Relaxed structures: Na2Zn2S3

Films of Na2Zn2S3 with (010) faces were cut to different thicknesses. Each has the bulk's composition, and bare surfaces. Indices refer to the conventional cell of the ordered crystal (P21/c). The in-plane lattice was held at the bulk's, and all atoms relaxed.

The (010) surface of Na2Zn2S3 (P21/c), 3.5 Å film, relaxed in PBEsol (VASP):
7
Lattice="6.9115 -0.0002 0 -3.2905 6.0428 0 0 0 15.3357" pbc="T T F"
Na 1.297 5.278 6.632
S 3.832 2.091 6.904
S 0 0 7.668
Zn -0.934 1.962 7.679
Zn 4.555 4.08 7.657
S -0.211 3.952 8.432
Na 2.324 0.765 8.704

The (010) surface of Na2Zn2S3 (P21/c), 7.1 Å film, relaxed in PBEsol (VASP):
14
Lattice="6.9115 -0.0002 0 -3.2905 6.0428 0 0 0 18.8635" pbc="T T F"
Na 1.813 4.515 6.593
S 3.699 2.506 6.855
Zn 5.781 2.043 7.454
S 0.045 0.209 7.604
S -0.3 4.017 8.33
Na 2.559 0.728 8.515
Zn 4.178 4.111 8.46
Na 6.015 0.728 10.348
Zn 0.722 4.111 10.403
S 3.156 4.017 10.533
S 3.501 0.209 11.259
Zn 2.325 2.043 11.41
S 0.243 2.506 12.009
Na -1.643 4.515 12.271

The (010) surface of Na2Zn2S3 (P21/c), 10.6 Å film, relaxed in PBEsol (VASP):
21
Lattice="6.9115 -0.0002 0 -3.2905 6.0428 0 0 0 22.3913" pbc="T T F"
Na 1.234 5.381 6.652
S 3.78 2.178 6.883
Zn -0.981 1.943 7.406
S 0.128 0.039 7.512
S -0.315 3.89 8.364
Zn 4.139 3.937 8.351
Na 2.314 0.976 8.841
Na 5.856 0.662 10.131
Zn 0.759 3.94 10.397
S 3.142 3.868 10.468
S 3.456 0 11.196
S 0.48 2.175 11.924
Zn 2.862 2.103 11.994
Na -2.235 5.381 12.26
Na 1.307 5.067 13.55
Zn -0.518 2.105 14.04
S 3.936 2.153 14.027
S 3.493 6.004 14.879
Zn 4.602 4.099 14.986
S -0.159 3.865 15.508
Na 2.387 0.662 15.74
